Monoclinic Zn2C3 from first principles

Zn2C3 was built from Mg2C3 (C2/m) by replacing Mg by Zn.

We optimised the atoms and lattice with plane-wave r2SCAN in VASP, keeping the symmetry. We then ran the hybrid HSEsol (VASP) on the result. For comparison we relaxed it with PBEsol (VASP).

Computing times, on virtual CPUs of a shared AMD EPYC server
Method | k-points | One run
r2SCAN (VASP) | 8×8×6 | not given
r2SCAN (GPAW) | 8×8×6 | 3.3 min on 2 CPUs
PBEsol (VASP) | 8×8×6 | not given
revTPSS (VASP) | 8×8×6 | not given
HSE06 (VASP) | 5×5×3 | not given
HSEsol (VASP) | 5×5×3 | not given
RPA@r2SCAN (VASP) | n/a | not given
One run is the wall time to compute the 5-atom cell from scratch, at fixed geometry with those k-points, plus any analysis of its bands, orbitals and charges, which differs between methods. Semilocal runs correct the energies, forces and stresses of HSE06 (VASP) for a coarse k-mesh, and a single run's time leaves them out. The RPA's time for a cell covers about twenty starts of its program, on the primitive cell and several k-meshes, which count as one run.

An atom moved by 0.9 Å as the cell relaxed, so its bonds may not be those that it was built with. The cell's proportions changed by 89% as it relaxed. The formation energy's elemental references include diamond-cubic C. HSEsol is HSE06's screened hybrid on PBEsol in place of PBE.

data_Zn2C3
_symmetry_space_group_name_H-M 'C2/m'
_symmetry_Int_Tables_number 12
_cell_length_a 6.157
_cell_length_b 3.595
_cell_length_c 5.756
_cell_angle_alpha 90
_cell_angle_beta 114.34
_cell_angle_gamma 90
loop_
_atom_site_label
_atom_site_fract_x
_atom_site_fract_y
_atom_site_fract_z
C1 0 0 0
C2 0.0598 0 0.2484
Zn1 0.2385 0 0.669

Zn has 4 C at 2.08 to 2.21 Å.

Property | Method and value
Band gap (eV) | r2SCAN gives 0.64, HSEsol gives 1.13, PBEsol gives 0.41
Formation energy (eV/atom) | r2SCAN gives 0.514, PBEsol gives 0.654
Volume per atom (Å³) | r2SCAN gives 11.61, PBEsol gives 11.44
Harmonic-mean electron mass (m_e) | r2SCAN gives 0.813, PBEsol gives 0.857
Harmonic-mean hole mass (m_e) | r2SCAN gives 0.51, PBEsol gives 0.51

In r2SCAN the gap is indirect; the valence edge is mainly C p and Zn d; the conduction edge is mainly C p and Zn s. In GPAW, r2SCAN gives a harmonic-mean electron mass of 0.889 m_e. VdW-DF2 in the program VASP disagrees on the volume per atom, giving 12.75 Å³.

The hybrid HSE06 in the program VASP and the machine-learned potential PET-OMat-S relax the crystal into a higher symmetry, or very nearly so. In r2SCAN it is unstable against its elements. The RPA's numerical error is about 5 meV per atom in a crystal with a clear gap and 15 in one without, or at times three times that, so it doesn't resolve smaller differences. In RPA@r2SCAN (VASP), at the r2SCAN geometry, this crystal's formation energy from the elements is 0.556 eV/atom.